Relaxed structures: HfTe3

The amount of Sn in HfTe3 was varied, by putting it in place of one Hf atom in cells of 48, 32 and 16 atoms. In each cell the atoms and the lattice relaxed.

Sn substituting for Hf in HfTe3 (P21/m), 8.33% Sn, relaxed in r2SCAN+rVV10 (our DFT code):
48
Lattice="4.5097 0 10.1246 0 11.7279 0 -11.8385 0 -0.0055" pbc="T T T"
Te -9.664 0.814 1.565
Te -9.664 5.05 1.565
Te -9.645 8.796 1.628
Te -0.7 0.87 1.722
Te -6.61 0.965 1.738
Te -3.736 0.961 1.666
Te -6.61 4.899 1.738
Te -3.736 4.903 1.666
Te -0.7 4.994 1.722
Te -6.617 8.796 1.729
Te -3.735 8.796 1.66
Te -0.711 8.796 1.666
Hf -5.141 2.932 3.375
Hf -5.152 6.847 3.368
Hf 0.74 6.897 3.376
Hf -5.152 10.745 3.368
Hf 0.74 10.695 3.376
Sn 1.157 2.932 3.469
Te -7.919 2.932 4.632
Te -2.316 2.932 4.574
Te -8.104 6.847 4.558
Te -2.22 6.86 4.55
Te -8.104 10.745 4.558
Te -2.22 10.732 4.55
Te 0.785 0.846 5.607
Te -5.119 0.965 5.567
Te -5.119 4.899 5.567
Te 0.785 5.018 5.607
Te -5.15 8.796 5.58
Te 0.764 8.796 5.604
Hf -2.181 0.988 6.736
Hf -2.181 4.876 6.736
Hf -8.118 0.964 6.778
Hf -8.118 4.9 6.778
Hf -8.095 8.796 6.752
Hf -2.215 8.796 6.754
Te -6.656 2.932 8.396
Te -0.728 2.932 8.364
Te 2.309 2.932 8.449
Te -6.66 6.845 8.39
Te -3.614 6.835 8.426
Te -0.758 6.842 8.39
Te 2.312 6.86 8.449
Te -6.66 10.747 8.39
Te -0.758 10.749 8.39
Te 2.312 10.732 8.449
Te -3.614 10.757 8.426
Te -3.598 2.932 8.453

Sn substituting for Hf in HfTe3 (P21/m), 8.33% Sn, relaxed in rVV10 (our DFT code):
48
Lattice="4.6066 0 10.2674 0 11.8501 0 -12.052 0 -0.0237" pbc="T T T"
Te -9.799 0.755 1.542
Te -9.799 5.17 1.542
Te -9.788 8.888 1.609
Te -0.678 0.796 1.658
Te -6.705 0.977 1.742
Te -3.773 0.978 1.698
Te -6.705 4.948 1.742
Te -3.773 4.947 1.698
Te -0.678 5.129 1.658
Te -6.7 8.888 1.729
Te -3.769 8.888 1.688
Te -0.681 8.888 1.668
Hf -5.227 2.963 3.428
Sn 0.909 2.963 3.44
Hf -5.225 6.915 3.405
Hf 0.794 6.963 3.433
Hf 0.794 10.812 3.433
Hf -5.225 10.861 3.405
Te -8.109 2.963 4.649
Te -8.237 6.923 4.602
Te -2.237 6.929 4.618
Te -2.237 10.846 4.618
Te -8.237 10.852 4.602
Te -2.344 2.963 4.65
Te -5.217 0.978 5.645
Te -5.217 4.947 5.645
Te -5.226 8.888 5.649
Te 0.801 0.828 5.706
Te 0.801 5.097 5.706
Te 0.797 8.888 5.699
Hf -8.258 0.987 6.849
Hf -8.258 4.938 6.849
Hf -8.236 8.888 6.837
Hf -2.215 0.991 6.852
Hf -2.215 4.934 6.852
Hf -2.239 8.888 6.859
Te -6.775 2.963 8.515
Te -0.739 2.963 8.505
Te -6.775 6.916 8.487
Te -3.682 6.911 8.541
Te -0.768 6.921 8.54
Te -6.775 10.86 8.487
Te -3.682 10.864 8.541
Te -0.768 10.854 8.54
Te -3.671 2.963 8.575
Te 2.342 2.963 8.564
Te 2.356 6.929 8.573
Te 2.356 10.846 8.573

Sn substituting for Hf in HfTe3 (P21/m), 8.33% Sn, relaxed in rev-vdW-DF2 (CP2K):
48
Lattice="4.5902 0 10.2821 0 11.7885 0 -12.0055 0 -0.0253" pbc="T T T"
Te -9.757 0.747 1.567
Te -9.757 5.147 1.567
Te -9.753 8.841 1.635
Te -0.68 0.788 1.681
Te -3.756 0.97 1.721
Te -3.756 4.924 1.721
Te -0.68 5.107 1.681
Te -3.759 8.841 1.708
Te -0.688 8.841 1.692
Te -6.68 0.971 1.767
Te -6.68 4.923 1.767
Te -6.68 8.841 1.754
Hf -5.201 2.947 3.448
Hf -5.207 6.881 3.42
Hf 0.783 6.93 3.446
Hf -5.207 10.802 3.42
Hf 0.783 10.753 3.446
Sn 0.948 2.947 3.463
Te -8.205 6.891 4.626
Te -2.231 6.896 4.637
Te -8.205 10.791 4.626
Te -2.231 10.787 4.637
Te -8.066 2.947 4.671
Te -2.332 2.947 4.665
Te -5.196 0.971 5.639
Te -5.196 4.924 5.639
Te -5.207 8.841 5.643
Te 0.8 0.827 5.694
Te 0.8 5.067 5.694
Te 0.792 8.841 5.688
Hf -8.222 0.977 6.847
Hf -2.21 0.988 6.846
Hf -8.222 4.917 6.847
Hf -2.21 4.906 6.846
Hf -8.196 8.841 6.847
Hf -2.232 8.841 6.859
Te -6.748 2.947 8.506
Te -0.737 2.947 8.488
Te 2.331 2.947 8.545
Te -6.743 6.876 8.484
Te -3.67 6.873 8.533
Te -0.759 6.883 8.522
Te -6.743 10.806 8.484
Te -3.67 10.81 8.533
Te -0.759 10.8 8.522
Te -3.66 2.947 8.562
Te 2.343 6.891 8.564
Te 2.343 10.792 8.564

Sn substituting for Hf in HfTe3 (P21/m), 12.5% Sn, relaxed in r2SCAN+rVV10 (our DFT code):
32
Lattice="-5.9255 7.8367 0.0088 -5.9255 -7.8367 0.0088 4.495 0 10.1001" pbc="T T T"
Te -3.768 -2.793 1.545
Te -9.694 0.833 1.554
Te -3.756 0.982 1.644
Te -3.756 4.896 1.644
Te -6.66 0.99 1.719
Te -6.66 4.888 1.719
Te -6.665 -2.893 1.775
Te -0.739 0.934 1.766
Sn -4.715 -4.898 3.441
Hf -5.204 -0.927 3.358
Hf -5.168 2.939 3.373
Hf -5.204 6.805 3.358
Te -1.99 -4.898 4.632
Te -8.146 -0.963 4.568
Te -2.221 -0.996 4.559
Te -2.361 2.939 4.564
Te -5.153 -2.836 5.594
Te 0.773 0.876 5.585
Te -5.148 0.981 5.588
Te -5.148 4.897 5.588
Hf -2.2 1 6.736
Hf -2.2 4.878 6.736
Hf -2.216 -6.864 6.787
Hf -2.216 -2.932 6.787
Te -3.631 -4.898 8.445
Te -0.754 -4.898 8.41
Te -6.674 -0.994 8.378
Te -3.619 -0.959 8.433
Te -0.749 -0.965 8.369
Te 2.306 -1 8.424
Te -0.742 2.939 8.352
Te -3.622 2.939 8.454

Sn substituting for Hf in HfTe3 (P21/m), 12.5% Sn, relaxed in rVV10 (our DFT code):
32
Lattice="-6.024 7.8896 -0.0096 -6.024 -7.8896 -0.0096 4.6015 0 10.3311" pbc="T T T"
Te -9.792 0.741 1.546
Te -6.706 -2.753 1.638
Te -3.768 -2.713 1.555
Te -0.682 0.781 1.648
Te -6.703 1.027 1.724
Te -3.77 1.037 1.693
Te -6.703 4.89 1.724
Te -3.77 4.88 1.693
Sn -5.157 -4.931 3.431
Hf -5.23 -0.943 3.449
Hf -5.23 6.86 3.449
Hf -5.23 2.959 3.519
Te -8.248 -0.982 4.646
Te -2.088 -4.931 4.694
Te -2.224 -0.99 4.656
Te -2.344 2.959 4.684
Te -5.224 -2.816 5.733
Te 0.8 0.844 5.743
Te -5.224 0.999 5.726
Te -5.224 4.918 5.726
Hf -2.24 -6.893 6.907
Hf -2.24 -2.969 6.907
Hf -2.208 0.998 6.895
Hf -2.208 4.919 6.895
Te -3.693 -4.931 8.602
Te -0.756 -4.931 8.602
Te -6.786 -0.988 8.553
Te -3.674 -0.975 8.596
Te -0.762 -0.984 8.563
Te 2.351 -0.997 8.605
Te -3.676 2.959 8.626
Te -0.738 2.959 8.561

Sn substituting for Hf in HfTe3 (P21/m), 12.5% Sn, relaxed in rev-vdW-DF2 (CP2K):
32
Lattice="-6.0049 7.8695 -0.0209 -6.0049 -7.8695 -0.0209 4.6061 0 10.3254" pbc="T T T"
Te -6.668 -2.747 1.649
Te -3.738 -2.71 1.571
Te -9.742 0.743 1.55
Te -0.663 0.779 1.67
Te -6.67 1.024 1.734
Te -3.739 1.032 1.707
Te -6.67 4.879 1.734
Te -3.739 4.87 1.707
Sn -5.121 -4.918 3.436
Hf -5.199 -0.931 3.436
Hf -5.199 6.834 3.436
Hf -5.202 2.951 3.505
Te -8.213 -0.981 4.64
Te -2.069 -4.918 4.698
Te -2.208 -0.987 4.66
Te -2.329 2.951 4.689
Te -5.199 -2.806 5.694
Te 0.806 0.839 5.715
Te -5.199 0.998 5.689
Te -5.199 4.904 5.689
Hf -2.224 -6.879 6.884
Hf -2.224 -2.958 6.884
Hf -2.199 0.995 6.876
Hf -2.199 4.908 6.876
Te -6.755 -0.983 8.507
Te -0.75 -0.984 8.528
Te -0.734 2.951 8.523
Te -3.679 -4.918 8.554
Te -0.75 -4.918 8.568
Te -3.663 -0.972 8.56
Te 2.342 -0.995 8.581
Te -3.662 2.951 8.589

Sn substituting for Hf in HfTe3 (P21/m), 25% Sn, relaxed in r2SCAN+rVV10 (our DFT code):
16
Lattice="-5.9904 3.9739 -0.0073 5.9904 3.9739 0.0073 1.4178 -3.9739 -10.2464" pbc="T T T"
Te -2.501 0.778 -8.746
Te 3.489 1.209 -8.739
Te 6.756 0.839 -8.457
Te 0.765 1.148 -8.464
Sn 2.489 -0.993 -6.663
Hf 2.201 2.98 -6.688
Te -0.907 -0.993 -5.611
Te -0.65 2.98 -5.562
Te 2.222 1.069 -4.526
Te 2.222 4.892 -4.526
Hf -0.807 0.97 -3.442
Hf -0.807 4.991 -3.442
Te -2.198 2.98 -1.773
Te 0.621 2.98 -1.786
Te 0.641 6.954 -1.832
Te 3.796 2.98 -1.709

Sn substituting for Hf in HfTe3 (P21/m), 25% Sn, relaxed in rVV10 (our DFT code):
16
Lattice="-6.0672 4.0097 -0.0297 6.0672 4.0097 0.0297 1.3978 -4.0097 -10.3622" pbc="T T T"
Te -2.444 0.749 -8.835
Te 3.623 1.256 -8.805
Te 0.758 1.206 -8.66
Te 6.826 0.799 -8.631
Sn 2.349 -1.002 -6.806
Hf 2.213 3.007 -6.772
Te -0.93 -1.002 -5.656
Te -0.698 3.007 -5.637
Te 2.226 1.097 -4.547
Te 2.226 4.918 -4.547
Hf -0.832 0.994 -3.456
Hf -0.832 5.021 -3.456
Te -2.277 3.007 -1.788
Te 0.606 3.007 -1.752
Te 0.633 7.017 -1.823
Te 3.803 3.007 -1.697

Sn substituting for Hf in HfTe3 (P21/m), 25% Sn, relaxed in rev-vdW-DF2 (CP2K):
16
Lattice="-6.047 3.9817 -0.0029 6.047 3.9817 0.0029 1.439 -3.9817 -10.3599" pbc="T T T"
Te -2.389 0.756 -8.786
Te 3.658 1.235 -8.783
Te 6.794 0.809 -8.631
Te 0.747 1.182 -8.633
Sn 2.387 -0.995 -6.834
Hf 2.219 2.986 -6.796
Te -0.911 -0.995 -5.627
Te -0.676 2.986 -5.609
Te 2.239 1.096 -4.582
Te 2.239 4.876 -4.582
Hf -0.81 0.985 -3.448
Hf -0.81 4.988 -3.448
Te -2.251 2.986 -1.788
Te 0.645 2.986 -1.773
Te 0.67 6.968 -1.836
Te 3.808 2.986 -1.722
